Relaxed structures: GeSiC

In GeSiC, one C atom in 12 (site 1 of 2) was replaced by B or P. All runs used one cell of 36 atoms, in which the atoms and the lattice relaxed.

GeSiC (Cm), relaxed in r2SCAN+D3(BJ)-ATM:
{"group": "Cm", "cell": {"a": 11.328, "b": 3.354, "c": 4.912, "beta": 115.18}, "sites": [["C", "2a", 0.358, 0, 0.3385], ["C", "2a", 0.4808, 0, 0.2739], ["Ge", "2a", 0.1855, 0, 0.9606], ["Ge", "2a", 0.4907, 0.5, 0.0442], ["Si", "2a", 0.1489, 0.5, 0.6067], ["Si", "2a", 0.3361, 0.5, 0.5261]]}

GeSiC (Cm), relaxed in HSE06:
{"group": "Cm", "cell": {"a": 11.34, "b": 3.361, "c": 4.912, "beta": 115.2}, "sites": [["C", "2a", 0.358, 0, 0.3378], ["C", "2a", 0.4804, 0, 0.2737], ["Ge", "2a", 0.1861, 0, 0.9607], ["Ge", "2a", 0.491, 0.5, 0.0459], ["Si", "2a", 0.1486, 0.5, 0.6068], ["Si", "2a", 0.3359, 0.5, 0.5251]]}

B substituting for C (site 1 of 2) in GeSiC (Cm), 1 in 12, relaxed in r2SCAN:
36
Lattice="-5.7458 4.9995 0.0602 5.7458 4.9995 -0.0602 4.2719 0 -8.9764" pbc="T T T"
Si 7.813 4.99 -8.372
Si 2.075 3.333 -8.302
Si 2.067 6.676 -8.312
C 1.768 8.332 -7.356
C 1.854 1.659 -7.259
C 1.854 5.007 -7.259
Ge 5.513 3.333 -7.188
Ge 5.564 6.669 -7.162
Ge -0.182 4.996 -7.102
C 2.594 1.685 -5.884
Si 4.506 1.664 -5.868
C 2.594 4.981 -5.884
Si 4.506 5.002 -5.868
B 2.543 8.332 -5.937
Si 4.543 8.332 -5.873
Ge 2.179 3.333 -4.762
Ge 7.907 5.013 -4.827
Ge 2.161 6.652 -4.767
Si 5.706 5.017 -3.859
Si -0.036 3.333 -3.801
Si -0.04 6.648 -3.799
C -0.322 1.67 -2.759
C -0.322 4.996 -2.759
C -0.295 8.332 -2.762
Ge 3.408 3.333 -2.674
Ge 3.382 6.663 -2.685
Ge -2.364 5.002 -2.625
C 0.437 1.664 -1.399
Si 2.359 1.654 -1.394
C 0.437 5.002 -1.399
Si 2.359 5.012 -1.394
C 0.45 8.332 -1.396
Si 2.36 8.332 -1.39
Ge 0.008 3.333 -0.285
Ge 5.771 4.994 -0.328
Ge 0.025 6.672 -0.268

B substituting for C (site 1 of 2) in GeSiC (Cm), 1 in 12, relaxed in PBEsol:
36
Lattice="-5.7625 4.8799 0.0969 5.7625 4.8799 -0.0969 4.3403 0 -9.0963" pbc="T T T"
Si 7.891 4.877 -8.496
Si 2.141 3.253 -8.388
Si 2.129 6.509 -8.399
C 1.827 8.133 -7.44
C 1.923 1.623 -7.338
Ge 5.591 3.253 -7.332
C 1.923 4.884 -7.338
Ge 5.648 6.516 -7.306
Ge -0.115 4.871 -7.209
C 2.635 1.645 -5.974
C 2.635 4.861 -5.974
B 2.576 8.133 -6.027
Si 4.535 1.621 -5.916
Si 4.535 4.885 -5.916
Si 4.56 8.133 -5.912
Ge 7.946 4.894 -4.944
Ge 2.204 3.253 -4.841
Ge 2.183 6.492 -4.847
Si 5.753 4.896 -3.919
Si -0.004 3.253 -3.821
Si -0.01 6.49 -3.823
C -0.29 1.629 -2.776
Ge 3.46 3.253 -2.754
C -0.29 4.878 -2.776
Ge 3.434 6.502 -2.77
C -0.259 8.133 -2.784
Ge -2.328 4.884 -2.673
C 0.438 1.622 -1.427
Si 2.347 1.609 -1.386
C 0.439 4.885 -1.427
Si 2.347 4.897 -1.386
C 0.454 8.133 -1.425
Si 2.353 8.133 -1.38
Ge 5.774 4.873 -0.385
Ge -0.003 3.253 -0.309
Ge 0.012 6.513 -0.289

B substituting for C (site 1 of 2) in GeSiC (Cm), 1 in 12, relaxed in r2SCAN+D3(BJ)-ATM:
36
Lattice="-5.73 4.9832 0.0588 5.73 4.9832 -0.0588 4.2581 0 -8.9502" pbc="T T T"
Si 2.067 3.322 -8.279
Si 7.79 4.974 -8.347
Si 2.06 6.654 -8.288
C 1.761 8.305 -7.336
C 1.848 1.654 -7.239
Ge 5.497 3.322 -7.167
C 1.848 4.991 -7.239
Ge -0.183 4.98 -7.083
Ge 5.547 6.647 -7.142
C 2.585 1.679 -5.866
C 2.585 4.965 -5.866
B 2.534 8.305 -5.92
Si 4.528 8.305 -5.855
Si 4.493 1.659 -5.85
Si 4.493 4.986 -5.85
Ge 7.883 4.997 -4.811
Ge 2.153 6.631 -4.752
Ge 2.171 3.322 -4.747
Si -0.037 3.322 -3.79
Si 5.689 5.001 -3.847
Si -0.041 6.627 -3.788
C -0.321 1.665 -2.753
C -0.321 4.98 -2.753
C -0.295 8.305 -2.756
Ge 3.398 3.322 -2.666
Ge 3.373 6.642 -2.678
Ge -2.357 4.986 -2.619
Si 2.352 1.649 -1.39
C 0.435 1.659 -1.394
C 0.435 4.986 -1.394
Si 2.352 4.995 -1.39
C 0.448 8.305 -1.391
Si 2.353 8.305 -1.385
Ge 0.007 3.322 -0.284
Ge 5.755 4.978 -0.325
Ge 0.025 6.65 -0.266

B substituting for C (site 1 of 2) in GeSiC (Cm), 1 in 12, relaxed in HSE06:
36
Lattice="-5.737 4.9826 0.0605 5.737 4.9826 -0.0605 4.2658 0 -8.9653" pbc="T T T"
Si 7.801 4.974 -8.358
Si 2.071 3.322 -8.288
Si 2.064 6.652 -8.298
C 1.763 8.304 -7.349
C 1.852 1.654 -7.248
Ge 5.512 3.322 -7.179
C 1.852 4.99 -7.248
Ge 5.564 6.647 -7.154
Ge -0.173 4.979 -7.094
C 2.587 1.68 -5.879
Si 4.495 1.658 -5.857
C 2.587 4.963 -5.879
Si 4.495 4.986 -5.857
B 2.536 8.304 -5.935
Si 4.532 8.304 -5.863
Ge 2.178 3.322 -4.763
Ge 7.895 4.999 -4.829
Ge 2.158 6.627 -4.768
Si -0.037 3.322 -3.792
Si 5.696 5.001 -3.85
Si -0.041 6.625 -3.789
C -0.322 1.665 -2.752
C -0.322 4.979 -2.752
C -0.294 8.304 -2.756
Ge 3.41 3.322 -2.673
Ge 3.384 6.641 -2.685
Ge -2.353 4.985 -2.624
Si 2.351 1.648 -1.389
C 0.433 1.659 -1.399
C 0.433 4.985 -1.399
Si 2.351 4.995 -1.389
C 0.446 8.304 -1.396
Si 2.351 8.304 -1.385
Ge 0.01 3.322 -0.291
Ge 5.765 4.977 -0.333
Ge 0.028 6.649 -0.273

P substituting for C (site 1 of 2) in GeSiC (Cm), 1 in 12, relaxed in r2SCAN:
36
Lattice="-5.7552 5.1646 0.0432 5.7552 5.1646 -0.0432 4.2535 0 -8.8992" pbc="T T T"
Si 7.806 5.184 -8.322
Si 2.051 6.867 -8.278
Si 2.049 3.443 -8.246
C 1.703 8.608 -7.383
C 1.839 1.714 -7.227
C 1.839 5.172 -7.227
Ge 5.441 3.443 -7.11
Ge -0.203 5.213 -7.069
Ge 5.552 6.838 -7.113
C 2.585 1.764 -5.857
C 2.585 5.122 -5.857
Si 4.514 1.717 -5.85
Si -0.961 3.443 -5.815
Si 4.514 5.169 -5.85
P 2.561 8.608 -5.798
Ge 2.186 3.443 -4.74
Ge 2.11 0.224 -4.615
Ge 2.11 6.662 -4.615
Si 5.643 5.182 -3.797
Si -0.112 6.868 -3.754
Si -0.023 3.443 -3.717
C -0.306 8.608 -2.755
C -0.337 1.721 -2.74
C -0.337 5.165 -2.74
Ge 3.384 3.443 -2.621
Ge 3.38 6.883 -2.576
Ge -2.376 5.168 -2.533
C 0.427 1.714 -1.381
Si 2.356 1.724 -1.407
C 0.427 5.172 -1.381
Si 2.356 5.162 -1.407
C 0.442 8.608 -1.391
Si 2.355 8.608 -1.403
Ge 0 3.443 -0.307
Ge 5.783 5.153 -0.337
Ge 0.028 6.898 -0.294

P substituting for C (site 1 of 2) in GeSiC (Cm), 1 in 12, relaxed in PBEsol:
36
Lattice="-5.7535 5.1223 0.0562 5.7535 5.1223 -0.0562 4.2722 0 -8.9108" pbc="T T T"
Si 7.821 5.14 -8.334
Si 2.068 6.812 -8.277
Si 2.064 3.415 -8.244
C 1.722 8.537 -7.386
C 1.866 1.7 -7.231
C 1.866 5.13 -7.231
Ge 5.467 3.415 -7.126
Ge -0.17 5.178 -7.085
Ge 5.583 6.774 -7.141
C 2.596 1.75 -5.877
C 2.596 5.08 -5.877
Si 4.516 1.699 -5.849
Si -0.941 3.415 -5.809
Si 4.516 5.131 -5.849
P 2.58 8.537 -5.804
Ge 2.193 3.415 -4.758
Ge 2.111 0.232 -4.623
Ge 2.111 6.597 -4.623
Si 5.641 5.139 -3.801
Si -0.012 3.415 -3.705
Si -0.112 6.813 -3.744
C -0.291 8.537 -2.751
C -0.327 1.708 -2.733
C -0.327 5.122 -2.733
Ge 3.403 3.415 -2.643
Ge 3.396 6.827 -2.592
Ge -2.357 5.126 -2.536
C 0.423 1.7 -1.389
Si 2.344 1.713 -1.402
C 0.423 5.13 -1.389
Si 2.344 5.117 -1.402
C 0.441 8.537 -1.402
Si 2.346 8.537 -1.395
Ge 5.777 5.109 -0.359
Ge -0.003 3.415 -0.312
Ge 0.023 6.843 -0.303

P substituting for C (site 1 of 2) in GeSiC (Cm), 1 in 12, relaxed in r2SCAN+D3(BJ)-ATM:
36
Lattice="-5.7388 5.1492 0.0407 5.7388 5.1492 -0.0407 4.2376 0 -8.8706" pbc="T T T"
Si 7.781 5.169 -8.294
Si 2.043 6.846 -8.253
Si 2.04 3.433 -8.22
C 1.696 8.582 -7.361
C 1.831 1.709 -7.206
C 1.831 5.157 -7.206
Ge 5.423 3.433 -7.087
Ge 5.534 6.817 -7.09
Ge -0.205 5.198 -7.05
Si 4.499 1.712 -5.829
C 2.575 1.759 -5.837
Si -0.961 3.433 -5.797
C 2.575 5.106 -5.837
Si 4.499 5.154 -5.829
P 2.55 8.582 -5.779
Ge 2.177 3.433 -4.724
Ge 2.101 0.224 -4.599
Ge 2.101 6.642 -4.599
Si 5.626 5.167 -3.783
Si -0.024 3.433 -3.705
Si -0.113 6.848 -3.742
C -0.337 1.716 -2.734
C -0.337 5.149 -2.734
C -0.307 8.582 -2.748
Ge 3.374 3.433 -2.613
Ge 3.369 6.863 -2.569
Ge -2.369 5.152 -2.528
C 0.425 1.709 -1.375
Si 2.349 1.719 -1.401
Si 2.349 5.147 -1.401
C 0.425 5.157 -1.375
C 0.439 8.582 -1.386
Si 2.347 8.582 -1.396
Ge -0.001 3.433 -0.305
Ge 5.766 5.137 -0.333
Ge 0.027 6.878 -0.292

P substituting for C (site 1 of 2) in GeSiC (Cm), 1 in 12, relaxed in HSE06:
36
Lattice="-5.7454 5.1479 0.0429 5.7454 5.1479 -0.0429 4.2457 0 -8.8864" pbc="T T T"
Si 7.792 5.168 -8.306
Si 2.047 6.844 -8.263
Si 2.043 3.432 -8.229
C 1.702 8.58 -7.372
C 1.836 1.708 -7.215
C 1.836 5.156 -7.215
Ge 5.44 3.432 -7.102
Ge -0.196 5.197 -7.062
Ge 5.55 6.815 -7.105
C 2.577 1.759 -5.851
C 2.577 5.105 -5.851
Si 4.501 1.711 -5.838
Si -0.96 3.432 -5.802
Si 4.501 5.153 -5.838
P 2.555 8.58 -5.792
Ge 2.184 3.432 -4.741
Ge 2.107 0.23 -4.611
Ge 2.107 6.634 -4.611
Si 5.631 5.166 -3.786
Si -0.022 3.432 -3.704
Si -0.114 6.846 -3.743
C -0.337 1.717 -2.734
C -0.337 5.147 -2.734
C -0.307 8.58 -2.75
Ge 3.386 3.432 -2.62
Ge 3.381 6.861 -2.572
Ge -2.364 5.15 -2.529
C 0.423 1.709 -1.381
Si 2.346 1.719 -1.402
Si 2.346 5.145 -1.402
C 0.423 5.155 -1.381
C 0.437 8.58 -1.391
Si 2.344 8.58 -1.396
Ge 0.001 3.432 -0.314
Ge 5.774 5.136 -0.344
Ge 0.029 6.876 -0.301
